Relaxed structures: Cs4TaNb3N8

In Cs4TaNb3N8, every Nb atom was replaced by V or Sb. Each began in the structure of Cs4TaNb3N8, and the atoms and the lattice relaxed within its symmetry.

Cs4TaNb3N8 (P-4), relaxed in PBEsol (Quantum ESPRESSO):
{"group": "P-4", "cell": {"a": 6.136, "c": 8.755}, "sites": [["Cs", "1a", 0, 0, 0], ["Cs", "1d", 0.5, 0.5, 0.5], ["Cs", "2g", 0, 0.5, 0.251], ["N", "4h", 0.0667, 0.7499, 0.6248], ["N", "4h", 0.25, 0.4334, 0.8746], ["Nb", "1b", 0, 0, 0.5], ["Nb", "2g", 0, 0.5, 0.7497], ["Ta", "1c", 0.5, 0.5, 0]]}

Cs4TaV3N8 (P-4m2), relaxed in PBEsol (Quantum ESPRESSO):
{"group": "P-4m2", "cell": {"a": 5.949, "c": 8.439}, "sites": [["Cs", "1a", 0, 0, 0], ["Cs", "1c", 0.5, 0.5, 0.5], ["Cs", "2g", 0, 0.5, 0.2597], ["N", "4j", 0, 0.2501, 0.6195], ["N", "4k", 0.2413, 0.5, 0.8645], ["Ta", "1b", 0.5, 0.5, 0], ["V", "1d", 0, 0, 0.5], ["V", "2g", 0, 0.5, 0.7395]]}

Cs4TaSb3N8 (P-4), relaxed in PBEsol (Quantum ESPRESSO):
{"group": "P-4", "cell": {"a": 6.208, "c": 8.435}, "sites": [["Cs", "1a", 0, 0, 0], ["Cs", "1d", 0.5, 0.5, 0.5], ["Cs", "2g", 0, 0.5, 0.2444], ["N", "4h", 0.1166, 0.7521, 0.6235], ["N", "4h", 0.2533, 0.4214, 0.8733], ["Sb", "1b", 0, 0, 0.5], ["Sb", "2g", 0, 0.5, 0.7436], ["Ta", "1c", 0.5, 0.5, 0]]}

Cs4TaV3N8 (P-4m2), held on the lattice of Cs4TaNb3N8, relaxed in r2SCAN (VASP):
{"group": "P-4m2", "cell": {"a": 6.211, "c": 8.829}, "sites": [["Cs", "1a", 0, 0, 0], ["Cs", "1c", 0.5, 0.5, 0.5], ["Cs", "2g", 0, 0.5, 0.2622], ["N", "4j", 0, 0.2503, 0.6205], ["N", "4k", 0.2423, 0.5, 0.8662], ["Ta", "1b", 0.5, 0.5, 0], ["V", "1d", 0, 0, 0.5], ["V", "2g", 0, 0.5, 0.742]]}

Cs4TaV3N8 (P-4m2), held on the lattice of Cs4TaNb3N8, relaxed in PBEsol (Quantum ESPRESSO):
{"group": "P-4m2", "cell": {"a": 6.136, "c": 8.754}, "sites": [["Cs", "1a", 0, 0, 0], ["Cs", "1c", 0.5, 0.5, 0.5], ["Cs", "2g", 0, 0.5, 0.2641], ["N", "4j", 0, 0.2504, 0.6199], ["N", "4k", 0.2421, 0.5, 0.8654], ["Ta", "1b", 0.5, 0.5, 0], ["V", "1d", 0, 0, 0.5], ["V", "2g", 0, 0.5, 0.7412]]}
